Orthorhombic CuNiAlB2 from first principles

This crystal was modelled from Mn2AlB2 (Cmmm) by replacing Mn by Ni, then making a 1 + 1 superlattice of Ni and Cu (001) planes.

r2SCAN: meta-GGA DFT (VASP), gave the structure
PBEsol: plane-wave DFT (VASP), relaxed for itself
PET-OMat-S: machine-learned potential, relaxed for itself

Computing times, on virtual CPUs of a shared Intel Xeon server
Method | k-points | One run
r2SCAN (VASP) | 10×5×10 | not given
r2SCAN (GPAW) | 10×5×10 | 3 min on 8 CPUs
PBEsol (VASP) | 10×5×10 | not given
r2SCAN-L (VASP) | 10×5×10 | not given
SCAN (VASP) | 10×5×10 | not given
PET-OMat-S | n/a | under 1 s on 1 CPU
PBEsol+DMFT (w2dynamics) | 12×12×6 | not given
One run is the wall time to compute the 10-atom cell from scratch, at fixed geometry with those k-points, plus any analysis of its bands, orbitals and charges, which differs between methods. DMFT's k-points and times are for primitive cells, which can have fewer atoms, and one run covers its bands and all the iterations of its loop.

A machine-learned potential finds that this structure, once disturbed, distorts and gains at least 84 meV per atom. The properties listed below are for a state with no moment on Ni. The density of states is a broadened average over interpolated bands, and can be 20% or more from the value at the Fermi level itself.

The crystal is orthorhombic (Cmmm). Its primitive cell in JSON:
{"lattice_angstrom": [[-0.7848, 2.9076, 0.0], [0.0, 0.0, 6.2194], [5.465, -0.0847, 0.0]], "species": ["B", "B", "B", "B", "Al", "Al", "Cu", "Cu", "Ni", "Ni"], "fractional": [[0.7191, 0.26, 0.4382], [0.7191, 0.74, 0.4382], [0.2809, 0.26, 0.5618], [0.2809, 0.74, 0.5618], [0.5, 0.2649, 0.0], [0.5, 0.7351, 0.0], [0.8705, 0.0, 0.7409], [0.1295, 0.0, 0.2591], [0.8688, 0.5, 0.7376], [0.1312, 0.5, 0.2624]]}

Property | r2SCAN | PBEsol | PET-OMat-S
Formation energy (eV/atom) | 0.023 | 0.005 | 0.025
Volume per atom (Å³) | 9.84 | 9.74 | 10.02
Density of states within 0.4 eV of E_F (states/eV per atom) | 0.26 | 0.31 | n/a

It has no band gap in r2SCAN. Dynamical mean-field theory (PBEsol+DMFT in w2dynamics; U = 8.5 eV and J = 0.93 eV on Ni d) describes the paramagnet at 600 K. Such results depend on U and J. The paramagnet is a Fermi liquid. It has a mass enhancement of 1.1 and no large unscreened d moment.

At 0 K, PET-OMat-S finds it unstable against strain. In r2SCAN it is unstable against its elements.